Relaxed structures: GeSiO4

In GeSiO4, one Ge atom in 4 was replaced by In, Sb or Bi. All runs used one cell of 24 atoms, in which the atoms and the lattice relaxed.

In substituting for Ge in GeSiO4 (Cmmm), 1 in 4, relaxed in r2SCAN (VASP):
{"group": "Immm", "cell": {"a": 6.111, "b": 6.269, "c": 11.3}, "sites": [["Ge", "2b", 0, 0.5, 0.5], ["Ge", "4j", 0, 0.5, 0.2523], ["In", "2d", 0, 0.5, 0], ["O", "4g", 0, 0.1739, 0], ["O", "4h", 0, 0.1829, 0.5], ["O", "8l", 0, 0.187, 0.2443], ["O", "8m", 0.2005, 0.5, 0.3766], ["O", "8m", 0.2179, 0.5, 0.1394], ["Si", "4i", 0, 0, 0.1218], ["Si", "4i", 0, 0, 0.3698]]}

In substituting for Ge in GeSiO4 (Cmmm), 1 in 4, relaxed in PBEsol (VASP):
{"group": "Immm", "cell": {"a": 6.128, "b": 6.285, "c": 11.328}, "sites": [["Ge", "2b", 0, 0.5, 0.5], ["Ge", "4j", 0, 0.5, 0.2523], ["In", "2d", 0, 0.5, 0], ["O", "4g", 0, 0.1741, 0], ["O", "4h", 0, 0.1825, 0.5], ["O", "8l", 0, 0.1866, 0.2444], ["O", "8m", 0.2004, 0.5, 0.3766], ["O", "8m", 0.2173, 0.5, 0.1393], ["Si", "4i", 0, 0, 0.1218], ["Si", "4i", 0, 0, 0.3699]]}

Sb substituting for Ge in GeSiO4 (Cmmm), 1 in 4, relaxed in r2SCAN (VASP):
{"group": "Immm", "cell": {"a": 6.125, "b": 6.252, "c": 11.358}, "sites": [["Ge", "2b", 0, 0.5, 0.5], ["Ge", "4j", 0, 0.5, 0.255], ["O", "4g", 0, 0.1739, 0], ["O", "4h", 0, 0.1829, 0.5], ["O", "8l", 0, 0.1866, 0.2465], ["O", "8m", 0.2017, 0.5, 0.377], ["O", "8m", 0.2138, 0.5, 0.1375], ["Sb", "2d", 0, 0.5, 0], ["Si", "4i", 0, 0, 0.1263], ["Si", "4i", 0, 0, 0.3711]]}

Sb substituting for Ge in GeSiO4 (Cmmm), 1 in 4, relaxed in PBEsol (VASP):
{"group": "Immm", "cell": {"a": 6.146, "b": 6.269, "c": 11.393}, "sites": [["Ge", "2b", 0, 0.5, 0.5], ["Ge", "4j", 0, 0.5, 0.2551], ["O", "4g", 0, 0.1738, 0], ["O", "4h", 0, 0.1825, 0.5], ["O", "8l", 0, 0.1863, 0.2467], ["O", "8m", 0.2017, 0.5, 0.377], ["O", "8m", 0.2134, 0.5, 0.1373], ["Sb", "2d", 0, 0.5, 0], ["Si", "4i", 0, 0, 0.1265], ["Si", "4i", 0, 0, 0.3714]]}

Bi substituting for Ge in GeSiO4 (Cmmm), 1 in 4, spin-polarized, relaxed in r2SCAN (VASP):
{"group": "Immm", "cell": {"a": 6.147, "b": 6.312, "c": 11.441}, "sites": [["Bi", "2d", 0, 0.5, 0], ["Ge", "2b", 0, 0.5, 0.5], ["Ge", "4j", 0, 0.5, 0.2564], ["O", "4g", 0, 0.1669, 0], ["O", "4h", 0, 0.1816, 0.5], ["O", "8l", 0, 0.187, 0.2443], ["O", "8m", 0.2003, 0.5, 0.3776], ["O", "8m", 0.219, 0.5, 0.1438], ["Si", "4i", 0, 0, 0.1265], ["Si", "4i", 0, 0, 0.369]]}
